Computed properties of HfMoVTe6 (P3m1)

This crystal was modelled from HfTiVSe6 (P3m1; itself made from HfSe2 by substitution) by replacing Se by Te, then replacing Ti by Mo.

We optimised the atoms and lattice with plane-wave rev-vdW-DF2 in VASP, keeping the symmetry. We then ran MS-PBEl (VASP) on the result. For comparison we relaxed it with r2SCAN+rVV10 (VASP).

Computing times, on virtual CPUs of a shared AMD EPYC server
Method | k-points | One run
rev-vdW-DF2 (VASP) | 11×11×2 | not given
r2SCAN+rVV10 (VASP) | 11×11×2 | not given
MS-PBEl (VASP) | 11×11×2 | not given
HSE06 (VASP) | 6×6×1 | not given
PBEsol+DMFT (w2dynamics) | 10×10×2 | 18 min on 8 CPUs
One run is the wall time to compute the 9-atom cell from scratch, at fixed geometry with those k-points, plus any analysis of its bands, orbitals and charges, which differs between methods. DMFT's k-points and times are for primitive cells, which can have fewer atoms, and one run covers its bands and all the iterations of its loop.

A machine-learned potential finds that this structure, once disturbed, distorts and gains at least 62 meV per atom. MS-PBEl is a meta-GGA “made simple”, meant for molecules on metals. The density of states is a broadened average over interpolated bands, and can be 20% or more from the value at the Fermi level itself. The spins were started parallel, and another order may lie lower.

The crystal is trigonal (P3m1). Its primitive cell in extended XYZ format, in Å:
9
Lattice="-1.8625 3.2259 0 -1.8625 -3.2259 0 0 0 19.7033" pbc="T T T"
Mo 0 0 13.227
V 0 0 19.631
Te -1.862 1.075 4.676
Te -1.862 -1.075 1.581
Te -1.862 1.075 11.488
Te -1.862 -1.075 8.421
Te -1.862 1.075 17.977
Te -1.862 -1.075 14.969
Hf 0 0 6.547

Method | Formation energy (eV/atom) | Spin moment per atom (μB) | Volume per atom (Å³) | Density of states at E_F (states/eV per atom)
rev-vdW-DF2 | −0.368 | 0.14 | 26.31 | 0.58
r2SCAN+rVV10 | −0.470 | 0.16 | 27.13 | 0.52
MS-PBEl | n/a | 0.15 | n/a | 0.44

It has no band gap in rev-vdW-DF2, and the states at the Fermi level are mainly V d and Mo d. Dynamical mean-field theory (PBEsol+DMFT in w2dynamics; U = 3.2 eV and J = 0.53 eV on Mo d; U = 4.9 eV and J = 0.64 eV on V d; a static U of 2 eV on Te p) describes the paramagnet at 600 K. Such results depend on U and J, and some true Mott insulators stay metals. The paramagnet is a metal whose quasiparticles are damped, so its mass enhancement is rough. It has a mass enhancement of 1.8 and unscreened d moments of up to 1.4 μB.